Crystal record: BaGeBi2 (Cmcm)

This crystal was built from BaSnBi2 (C2/m) by replacing Sn by Ge.

Method
We optimised the atoms and lattice with plane-wave r2SCAN in VASP, keeping the symmetry. We then ran the hybrid HSE06 (VASP) on the result. For comparison we relaxed it with PBEsol (VASP).

Computing times, on virtual CPUs of a shared Intel Xeon server
Method | k-points | One run
r2SCAN (VASP) | 9×9×4 | not given
r2SCAN (GPAW) | 9×9×4 | 7 min on 8 CPUs
PBEsol (VASP) | 9×9×4 | not given
v2-sregTM (VASP) | 9×9×4 | not given
HSE06 (VASP) | 8×8×4 | not given
One run is the wall time to compute the 8-atom cell from scratch, at fixed geometry with those k-points, plus any analysis of its bands, orbitals and charges, which differs between methods. HSE06 (VASP) takes its exact exchange from every second k-point along each axis.

A machine-learned potential finds that this structure, once disturbed, distorts and gains at least 26 meV per atom. In a related crystal, the density of states at E_F still moved on a denser k-mesh. HSE06 tends to make a metal's bands too wide and its moments too large, so a GGA is often nearer to measurement. The density of states is a broadened average over interpolated bands, and can be 20% or more from the value at the Fermi level itself.

Structure
The crystal is orthorhombic (Cmcm). Its primitive cell in JSON:
{"lattice_angstrom": [[-5.9799, 0.0, 2.3461], [-5.9799, 0.0, -2.3461], [0.0, -9.2316, 0.0]], "species": ["Ge", "Ge", "Ba", "Ba", "Bi", "Bi", "Bi", "Bi"], "fractional": [[0.2093, 0.2093, 0.75], [0.7907, 0.7907, 0.25], [0.0724, 0.0724, 0.25], [0.9276, 0.9276, 0.75], [0.3689, 0.3689, 0.4502], [0.6311, 0.6311, 0.5498], [0.3689, 0.3689, 0.0498], [0.6311, 0.6311, 0.9502]]}

Stability
At 0 K, the machine-learned potential PET-MAD-S 1.6 finds it unstable, with imaginary vibration at the zone centre (down to 43i cm⁻¹).

Properties
Method | Formation energy (eV/atom) | Volume per atom (Å³) | Density of states at E_F (states/eV per atom)
r2SCAN | −0.380 | 32.38 | 0.36
HSE06 | n/a | n/a | 0.28
PBEsol | −0.414 | 30.77 | 0.39

It has no band gap in r2SCAN, and the states at the Fermi level are mainly Bi p. It has none in HSE06 either.